Relaxed structures: ZrSi3O8

Shear strain was applied to ZrSi3O8 between [010] and [100]. The strain is the decrease of the right angle between them, in hundredths of a radian. Indices refer to the conventional cell of the ordered crystal (C2). Only the atoms relaxed in the strained cells.

ZrSi3O8 (C2), +1.5% shear strain between [010] and [100], relaxed in PBEsol (VASP):
12
Lattice="3.8395 3.7741 -0.0011 -3.7836 3.7167 -0.0011 0.0001 0.0082 7.5574" pbc="T T T"
O 0.705 2.263 0.68
O 2.802 4.301 1.552
Si -0.004 1.683 2.027
O -0.802 2.909 2.732
O -2.671 4.797 3.034
Si -1.692 3.751 3.79
O -2.576 2.703 4.659
O -0.663 4.6 4.713
Si 0.056 5.816 5.519
O 2.754 3.228 5.945
O 0.657 5.203 6.907
Zr 1.771 3.745 7.552

ZrSi3O8 (C2), +3% shear strain between [010] and [100], relaxed in PBEsol (VASP):
12
Lattice="3.8675 3.8028 -0.0011 -3.7556 3.688 -0.0011 0.0002 0.0082 7.5574" pbc="T T T"
O 0.766 2.265 0.71
O 2.864 4.329 1.522
Si 0.003 1.692 2.03
O -0.834 2.917 2.692
O 1.072 1.11 3.101
Si -1.673 3.744 3.802
O -2.529 2.683 4.689
O -0.6 4.59 4.683
Si 0.106 5.806 5.507
O 2.765 3.241 5.919
O 0.676 5.188 6.907
Zr 1.812 3.745 7.549

ZrSi3O8 (C2), +4.5% shear strain between [010] and [100], relaxed in PBEsol (VASP):
12
Lattice="3.8955 3.8315 -0.0011 -3.7277 3.6592 -0.0011 0.0002 0.0082 7.5574" pbc="T T T"
O 0.831 2.288 0.746
O 2.941 4.367 1.484
Si 0.024 1.706 2.033
O -0.846 2.921 2.67
O 1.049 1.133 3.151
Si -1.659 3.725 3.816
O -2.511 2.642 4.687
O -0.565 4.559 4.689
Si 0.143 5.79 5.494
O 2.769 3.256 5.889
O 0.703 5.192 6.908
Zr 1.857 3.759 7.545
